Monoclinic Cu6STeCl2 from first principles

Cu6STeCl2 was derived from Ag6STeI2 (C2; itself made from Ag3SI by substitution) by replacing I by Cl, then replacing Ag by Cu.

We optimised the atoms and lattice with plane-wave PBE in VASP, keeping the symmetry. For comparison we relaxed it with the machine-learned potential PET-OMat-S.

Computing times, on virtual CPUs of a shared server
Method | k-points | One run
PBE (VASP) | 7×7×3 | 4.4 min on 2 CPUs
PET-OMat-S | n/a | under 1 s on 1 CPU
One run is the wall time to compute the 10-atom cell from scratch, at fixed geometry with those k-points, plus any analysis of its bands, orbitals and charges, which differs between methods.

Spin-orbit coupling is left out of the properties listed below, though the crystal holds Te. The formation energy's elemental references include the S8 molecule.

Monoclinic, C2 (No. 5), with a = 6.501 Å, b = 6.494 Å, c = 8.867 Å, β = 91.5°
S 2b (0, 0.971, 1/2)
Cu 4c (0.296, 0.168, 0.510), 4c (0.009, 0.147, 0.719), 4c (0.167, 0.684, 0.092)
Te 2a (0, 0.019, 0)
Cl 4c (0.493, 0.007, 0.276)

Band gap (eV): PBE gives 0.68
Formation energy (eV/atom): PBE gives −0.142, PET-OMat-S gives −0.190
Volume per atom (Å³): PBE gives 18.71, PET-OMat-S gives 18.43
Bulk modulus (GPa): PET-OMat-S gives 63
Harmonic-mean electron mass (m_e): PBE gives 0.204

In PBE the gap is nearly direct; the valence edge is mainly Cu d; the conduction edge is mainly Cu d and Cu s.

At 0 K, PET-OMat-S finds no imaginary vibration in a supercell of 80 atoms.